Relaxed structures: Si5CGe4

Films of Si5CGe4 with (11-20) faces were cut to different thicknesses. Each has the bulk's composition, and bare surfaces. Indices refer to the conventional cell of the ordered crystal (R3m). The in-plane lattice was held at the bulk's, and all atoms relaxed.

The (11-20) surface of Si5CGe4 (R3m), 3.8 Å film, relaxed in PBEsol (Quantum ESPRESSO):
20
Lattice="15.609 0.0001 0 -0.9074 6.4549 0 0 0 14.8817" pbc="T T F"
Ge 14.517 1.023 6.066
Ge 1.603 4.021 6.126
Ge 5.421 0.2 6.168
Ge 10.811 4.591 6.17
Si 12.537 0.177 7.15
Si -0.298 3.003 7.257
Si 8.748 4.101 7.312
Si 2.474 5.956 7.297
Si 6.339 2.008 7.449
C 8.134 2.353 7.385
Si 5.885 5.236 7.433
C 7.681 5.581 7.497
Si 9.202 0.873 7.57
Si 2.928 2.729 7.585
Si -0.752 6.231 7.625
Si 12.084 3.404 7.732
Ge 11.265 1.364 8.711
Ge 4.968 3.427 8.714
Ge 2.057 0.794 8.756
Ge 14.063 4.251 8.815

The (11-20) surface of Si5CGe4 (R3m), 5.6 Å film, relaxed in PBEsol (Quantum ESPRESSO):
30
Lattice="15.609 0.0001 0 -0.9074 6.4549 0 0 0 16.7634" pbc="T T F"
Ge 10.764 4.628 5.98
Ge 14.673 0.663 6.066
Ge 1.715 3.612 6.106
Ge 4.979 6.004 6.082
Si 12.464 0.24 7.035
Si 6.294 1.73 7.09
Si 15.191 2.845 7.112
Si 8.675 4.294 7.142
Si 2.736 5.64 7.094
C 8 2.479 7.584
Si 15.507 0.554 8.382
Ge 2.314 0.787 8.382
Si 9.128 1.106 8.382
Ge 11.351 1.853 8.382
Si 2.631 3.295 8.382
Ge 4.99 3.306 8.382
Si 11.359 4.323 8.382
Ge 13.901 4.515 8.382
Si 5.888 5.619 8.382
C 7.82 5.582 8.382
C 8 2.479 9.179
Si 8.675 4.294 9.621
Si 12.464 0.24 9.728
Si 6.294 1.73 9.673
Si 15.191 2.845 9.651
Si 2.736 5.64 9.669
Ge 14.673 0.663 10.697
Ge 1.715 3.612 10.657
Ge 4.979 6.004 10.682
Ge 10.764 4.628 10.783

The (11-20) surface of Si5CGe4 (R3m), 7.5 Å film, relaxed in PBEsol (Quantum ESPRESSO):
40
Lattice="15.609 0.0001 0 -0.9074 6.4549 0 0 0 18.6451" pbc="T T F"
Ge 4.787 6.4 5.824
Ge 14.714 0.72 5.93
Ge 2.037 3.491 5.946
Ge 10.542 4.467 6.299
Si 12.511 0.09 6.792
Si -0.19 2.873 6.805
Si 2.63 5.709 6.75
Si 6.321 1.917 7.168
C 8.002 2.445 7.552
Si 8.555 4.249 7.785
C 7.501 5.767 7.843
Si 5.651 5.673 8.025
Si 15.567 0.129 8.149
Si 9.04 1.03 8.143
Si 2.734 2.899 8.235
Ge 11.395 1.495 8.315
Si 11.855 3.862 8.261
Ge 2.319 0.529 8.351
Ge 14.235 4.203 8.394
Ge 5.069 3.375 8.558
Ge 5.523 0.147 10.087
Ge 14.688 0.976 10.251
Ge 1.866 3.756 10.294
Ge 10.942 4.723 10.331
Si 12.308 0.635 10.385
Si 2.28 6.126 10.41
Si 15.113 3.357 10.496
Si 8.587 4.258 10.502
Si 6.105 2.445 10.621
C 7.954 2.539 10.802
Si 9.009 1.022 10.86
C 7.548 5.672 11.093
Si 5.867 5.144 11.477
Si -0.643 6.101 11.84
Si 3.083 2.482 11.895
Si 12.057 3.317 11.853
Ge 10.995 1.24 12.346
Ge 2.491 0.264 12.699
Ge 14.261 3.947 12.715
Ge 5.24 3.172 12.821
